Crystal record: TaCu6Al5 (Cmmm)

TaCu6Al5 was built from TaRu6Al5 (Cmmm) by replacing Ru by Cu.

How was it computed?
Structure relaxed by PBEsol in our DFT code. Also run on that structure: the hybrid HSE06 (our DFT code). Relaxed separately: the machine-learned potential MACE-MPA-0.

Computing times, on virtual CPUs of a shared AMD EPYC server
Method | k-points | One run
PBEsol (our DFT code) | 8×8×5 | 57 s on 1 CPU
SCAN+rVV10 (VASP) | 8×8×5 | not given
r2SCAN (VASP) | 8×8×5 | not given
HSE06 (our DFT code) | 8×8×5 | 84 s on 8 CPUs
MACE-MPA-0 | n/a | under 1 s on 1 CPU
One run is the wall time to compute the 12-atom cell from scratch, at fixed geometry with those k-points, plus any analysis of its bands, orbitals and charges, which differs between methods.

HSE06 tends to make a metal's bands too wide and its moments too large, so a GGA is often nearer to measurement. The density of states is a broadened average over interpolated bands, and can be 20% or more from the value at the Fermi level itself.

Where are the atoms?
data_TaCu6Al5
_symmetry_space_group_name_H-M 'Cmmm'
_symmetry_Int_Tables_number 65
_cell_length_a 4.072
_cell_length_b 12.539
_cell_length_c 6.259
_cell_angle_alpha 90
_cell_angle_beta 90
_cell_angle_gamma 90
loop_
_atom_site_label
_atom_site_fract_x
_atom_site_fract_y
_atom_site_fract_z
Al1 0 0 0.5
Al2 0 0.3473 0
Al3 0 0.3279 0.5
Cu1 0 0.5 0.2837
Cu2 0 0.1752 0.2389
Ta1 0 0 0

What does the calculation predict?
Method | Formation energy (eV/atom) | Volume per atom (Å³) | Density of states within 0.4 eV of E_F (states/eV per atom) | Highest phonon at Γ (cm⁻¹)
PBEsol | −0.139 | 13.31 | 0.39 | 370
HSE06 | n/a | n/a | 0.30 | n/a
MACE-MPA-0 | −0.134 | 13.71 | n/a | 368

It has no band gap in PBEsol. It has none in HSE06 either.

What is known of its stability?
At 0 K, PBEsol finds it unstable against strain.